Relaxed structures: Ga2Al3O8

In Ga2Al3O8, one O atom in 16 (site 1 of 3) was replaced by N, P or S. All runs used one cell of 26 atoms, in which the atoms and the lattice relaxed.

Ga2Al3O8 (C2/m), relaxed in HSE06:
{"group": "C2/m", "cell": {"a": 9.739, "b": 5.709, "c": 4.893, "beta": 111.82}, "sites": [["Al", "2a", 0, 0, 0], ["Al", "4h", 0, 0.2592, 0.5], ["Ga", "4i", 0.1841, 0.5, 0.1446], ["O", "4i", 0.1108, 0, 0.7447], ["O", "4i", 0.1122, 0.5, 0.7357], ["O", "8j", 0.1092, 0.2363, 0.2561]]}

N substituting for O (site 1 of 3) in Ga2Al3O8 (C2/m), 1 in 16, relaxed in r2SCAN:
26
Lattice="0 -5.7345 0 -3.1174 2.8673 -4.5276 6.7404 -2.8673 -4.5028" pbc="T T T"
Al 3.624 -5.735 -9.026
O 4.212 -4.377 -7.856
O 4.212 -1.357 -7.856
O 2.051 0 -7.902
O 2.021 -2.867 -7.847
Al 2.666 -4.224 -6.783
Al 2.666 -1.511 -6.783
N 3.45 -5.735 -5.765
O 1.158 -4.386 -5.685
O 3.36 -2.867 -5.721
O 1.158 -1.348 -5.685
Ga 5.216 -5.735 -5.174
Ga 0.256 -2.867 -5.146
Al 1.721 0 -4.529
Ga 3.358 -2.867 -3.876
Ga -1.548 0 -3.832
O 2.418 -4.388 -3.395
O 2.418 -1.347 -3.395
O 0.248 -2.867 -3.291
O 0.25 0 -3.335
Al 0.943 -4.242 -2.231
Al 0.943 -1.493 -2.231
O 1.636 -2.867 -1.167
O 1.58 -5.735 -1.136
O -0.553 -4.375 -1.131
O -0.553 -1.36 -1.131

N substituting for O (site 1 of 3) in Ga2Al3O8 (C2/m), 1 in 16, relaxed in PBEsol:
26
Lattice="0 -5.7425 0 -3.0979 2.8712 -4.5528 6.723 -2.8712 -4.5449" pbc="T T T"
O 2.06 0 -7.958
O 4.221 -4.382 -7.925
O 2.041 -2.871 -7.898
O 4.221 -1.36 -7.925
Al 2.682 -4.244 -6.835
Al 2.682 -1.499 -6.835
N 3.407 -5.743 -5.75
O 3.371 -2.871 -5.761
O 1.163 -4.391 -5.728
O 1.163 -1.352 -5.728
Ga 5.185 -5.742 -5.213
Ga 0.267 -2.871 -5.178
Al 1.773 0 -4.567
Al -3.092 -2.871 -4.549
Ga 3.347 -2.871 -3.909
Ga -1.539 0 -3.879
O 2.417 -4.388 -3.404
O 2.417 -1.354 -3.404
O 0.261 0 -3.366
O 0.238 -2.871 -3.318
Al 0.932 -4.253 -2.256
Al 0.932 -1.49 -2.256
O 1.57 -5.742 -1.151
O 1.625 -2.871 -1.192
O -0.564 -4.382 -1.143
O -0.564 -1.36 -1.143

N substituting for O (site 1 of 3) in Ga2Al3O8 (C2/m), 1 in 16, relaxed in HSE06 (doubtful: this method may have relaxed the cell to another structure than the given one):
26
Lattice="0 -5.6661 0 -3.1949 2.8331 -4.5081 6.91 -2.8331 -4.4848" pbc="T T T"
O 4.248 -4.414 -7.71
O 4.248 -1.252 -7.71
Al 2.551 -4.154 -6.84
Al 2.551 -1.512 -6.84
N 3.893 -5.666 -6.237
O 3.374 -2.833 -5.78
O 1.224 -4.36 -5.638
O -1.524 -2.833 -5.566
O 1.224 -1.306 -5.638
O -1.524 0 -5.515
Ga 5.529 -5.666 -5.244
Ga 0.297 -2.833 -5.062
Al 6.872 -2.833 -4.515
Al 1.638 0 -4.404
Ga 3.351 -2.833 -3.921
Ga -1.563 0 -3.659
O 5.2 -5.666 -3.432
O 2.465 -4.351 -3.356
O 5.207 -2.833 -3.418
O 2.465 -1.315 -3.356
O 0.236 0 -3.254
O 0.286 -2.833 -3.21
Al 1.048 -4.176 -2.157
Al 1.048 -1.49 -2.157
O -0.497 -4.349 -1.138
O -0.497 -1.317 -1.138

P substituting for O (site 1 of 3) in Ga2Al3O8 (C2/m), 1 in 16, relaxed in r2SCAN:
26
Lattice="0 -5.8086 0 -3.423 2.9043 -4.5336 7.3337 -2.9043 -4.4664" pbc="T T T"
O 4.205 -4.633 -7.521
O 4.205 -1.176 -7.521
Al 2.356 -4.229 -6.892
Al 2.356 -1.58 -6.892
P 4.246 -5.809 -6.375
O 3.235 -2.904 -5.818
O -1.508 0 -5.672
O 1.127 -4.463 -5.617
O 1.127 -1.345 -5.617
O -1.58 -2.904 -5.488
Ga 6.173 -5.809 -5.205
Ga 0.269 -2.904 -5.009
Al -3.314 -2.904 -4.574
Al 1.813 0 -4.462
Ga 3.452 -2.904 -3.973
Ga -1.361 0 -3.801
O 5.438 -5.809 -3.497
O 2.615 -4.461 -3.403
O 5.306 -2.904 -3.384
O 2.615 -1.347 -3.403
O 0.361 -2.904 -3.166
O 0.476 0 -3.223
Al 1.22 -4.289 -2.183
Al 1.22 -1.52 -2.183
O -0.296 -4.447 -1.076
O -0.296 -1.362 -1.076

P substituting for O (site 1 of 3) in Ga2Al3O8 (C2/m), 1 in 16, relaxed in PBEsol:
26
Lattice="0 -5.8352 0 -3.4155 2.9176 -4.5657 7.2486 -2.9176 -4.4459" pbc="T T T"
O 4.167 -4.647 -7.527
O 4.167 -1.188 -7.527
Al 2.312 -4.246 -6.9
Al 2.312 -1.59 -6.9
P 4.189 -5.835 -6.374
O 3.197 -2.918 -5.833
O -1.536 0 -5.698
O 1.08 -4.491 -5.629
O 1.08 -1.344 -5.629
O -1.603 -2.918 -5.526
Ga 6.1 -5.835 -5.183
Ga 0.235 -2.918 -5.007
Al -3.376 -2.918 -4.589
Al 1.783 0 -4.476
Ga 3.407 -2.918 -3.985
Ga -1.401 0 -3.813
O 5.37 -5.835 -3.473
O 2.597 -4.487 -3.411
O 5.291 -2.918 -3.398
O 2.597 -1.348 -3.411
O 0.338 -2.918 -3.162
O 0.448 0 -3.226
Al 1.201 -4.316 -2.179
Al 1.201 -1.519 -2.179
O -0.329 -4.48 -1.088
O -0.329 -1.355 -1.088

P substituting for O (site 1 of 3) in Ga2Al3O8 (C2/m), 1 in 16, relaxed in HSE06:
26
Lattice="0 -5.7937 0 -3.4294 2.8969 -4.5211 7.394 -2.8969 -4.4891" pbc="T T T"
O 4.25 -4.623 -7.534
O 4.25 -1.17 -7.534
Al 2.388 -4.222 -6.897
Al 2.388 -1.572 -6.897
P 4.294 -5.794 -6.394
O 3.264 -2.897 -5.824
O -1.5 0 -5.664
O 1.158 -4.448 -5.62
O 1.158 -1.346 -5.62
O -1.563 -2.897 -5.479
Ga 6.237 -5.794 -5.222
Ga 0.295 -2.897 -5.015
Al -3.276 -2.897 -4.57
Al 1.828 0 -4.461
Ga 3.475 -2.897 -3.975
Ga -1.35 0 -3.799
O 5.489 -5.794 -3.52
O 2.626 -4.448 -3.408
O 5.322 -2.897 -3.379
O 2.626 -1.346 -3.408
O 0.375 -2.897 -3.172
O 0.485 0 -3.227
Al 1.233 -4.274 -2.191
Al 1.233 -1.519 -2.191
O -0.279 -4.434 -1.076
O -0.279 -1.36 -1.076

S substituting for O (site 1 of 3) in Ga2Al3O8 (C2/m), 1 in 16, relaxed in r2SCAN:
26
Lattice="0 -5.8006 0 -3.2614 2.9003 -4.5786 6.9115 -2.9003 -4.4599" pbc="T T T"
O 1.977 0 -7.937
O 4.18 -4.408 -7.842
O 4.18 -1.393 -7.842
Al 2.489 -4.214 -6.866
Al 2.489 -1.586 -6.866
O 3.267 -2.9 -5.793
S 3.746 -5.801 -5.738
O 1.085 -4.446 -5.707
O 1.085 -1.355 -5.707
Ga 5.853 -5.801 -5.079
Ga 0.223 -2.9 -5.102
Al -3.214 -2.9 -4.574
Al 1.563 0 -4.52
Ga 3.362 -2.9 -3.943
Ga -1.616 0 -3.757
O 5.188 -5.801 -3.361
O 2.43 -4.442 -3.434
O 2.43 -1.358 -3.434
O 0.203 0 -3.318
O 0.269 -2.9 -3.241
Al 1.04 -4.287 -2.206
Al 1.04 -1.513 -2.206
O -0.482 -4.5 -1.169
O -0.482 -1.301 -1.169
O 1.685 -5.801 -1.099
O 1.637 -2.9 -1.072

S substituting for O (site 1 of 3) in Ga2Al3O8 (C2/m), 1 in 16, relaxed in PBEsol:
26
Lattice="0 -5.8077 0 -3.2464 2.9039 -4.5878 6.9147 -2.9039 -4.4939" pbc="T T T"
O 1.993 0 -7.973
O 4.193 -4.407 -7.887
O 4.193 -1.401 -7.887
Al 2.513 -4.226 -6.905
Al 2.513 -1.582 -6.905
O 3.292 -2.904 -5.819
S 3.74 -5.808 -5.734
O 1.099 -4.452 -5.736
O 1.099 -1.356 -5.736
Ga 5.866 -5.808 -5.103
Ga 0.244 -2.904 -5.121
Al -3.194 -2.904 -4.579
Al 1.589 0 -4.542
Ga 3.365 -2.904 -3.965
Ga -1.611 0 -3.775
O 5.178 -5.808 -3.385
O 2.437 -4.447 -3.445
O 2.437 -1.36 -3.445
O 0.272 -2.904 -3.257
O 0.216 0 -3.332
Al 1.039 -4.295 -2.217
Al 1.039 -1.513 -2.217
O -0.492 -4.511 -1.182
O -0.492 -1.296 -1.182
O 1.686 -5.808 -1.107
O 1.64 -2.904 -1.086

S substituting for O (site 1 of 3) in Ga2Al3O8 (C2/m), 1 in 16, relaxed in HSE06 (doubtful: this method may have relaxed the cell to another structure than the given one):
26
Lattice="0 -5.7852 0 -3.281 2.8926 -4.5715 6.9325 -2.8926 -4.4383" pbc="T T T"
O 4.193 -4.46 -7.769
O 4.193 -1.326 -7.769
Al 2.43 -4.2 -6.844
Al 2.43 -1.586 -6.844
S 3.873 -5.785 -5.951
O 3.232 -2.893 -5.805
O 1.074 -4.445 -5.673
O -1.578 -2.893 -5.652
O 1.074 -1.341 -5.673
O -1.676 0 -5.578
Ga 5.93 -5.785 -5.062
Ga 0.219 -2.893 -5.058
Al -3.245 -2.893 -4.587
Al 1.55 0 -4.478
Ga 3.341 -2.893 -3.956
Ga -1.624 0 -3.69
O 5.199 -5.785 -3.385
O 2.437 -4.441 -3.427
O 2.437 -1.344 -3.427
O 5.227 -2.893 -3.349
O 0.193 0 -3.295
O 0.277 -2.893 -3.205
Al 1.062 -4.277 -2.191
Al 1.062 -1.509 -2.191
O -0.473 -4.497 -1.169
O -0.473 -1.288 -1.169
